Relaxed structures: Sn5C3

In Sn5C3, one Sn atom in 20 (4-fold site) was replaced by Ga or Bi. All runs used one cell of 32 atoms, in which the atoms and the lattice relaxed.

Sn5C3 (P-43m), relaxed in optB88-vdW (CP2K):
{"group": "P-43m", "cell": {"a": 5.538}, "sites": [["C", "3c", 0, 0.5, 0.5], ["Sn", "1a", 0, 0, 0], ["Sn", "4e", 0.2741, 0.2741, 0.7259]]}

Ga substituting for Sn (4-fold site) in Sn5C3 (P-43m), 1 in 20, relaxed in PBE (Quantum ESPRESSO):
{"group": "I-43m", "cell": {"a": 10.966}, "sites": [["C", "24g", 0.0007, 0.2486, 0.2486], ["Ga", "2a", 0, 0, 0], ["Sn", "6b", 0, 0, 0.5], ["Sn", "8c", 0.1315, 0.1315, 0.8685], ["Sn", "24g", 0.1384, 0.3604, 0.6396]]}

Bi substituting for Sn (4-fold site) in Sn5C3 (P-43m), 1 in 20, relaxed in PBE (Quantum ESPRESSO):
{"group": "I-43m", "cell": {"a": 11.046}, "sites": [["Bi", "2a", 0, 0, 0], ["C", "24g", 0.0002, 0.25, 0.75], ["Sn", "6b", 0, 0, 0.5], ["Sn", "8c", 0.1435, 0.1435, 0.8565], ["Sn", "24g", 0.1385, 0.1385, 0.3609]]}

Bi substituting for Sn (4-fold site) in Sn5C3 (P-43m), 1 in 20, relaxed in optB88-vdW (CP2K):
{"group": "I-43m", "cell": {"a": 11.101}, "sites": [["Bi", "2a", 0, 0, 0], ["C", "24g", 0, 0.25, 0.75], ["Sn", "6b", 0, 0, 0.5], ["Sn", "8c", 0.1424, 0.1424, 0.8576], ["Sn", "24g", 0.1369, 0.1369, 0.3623]]}
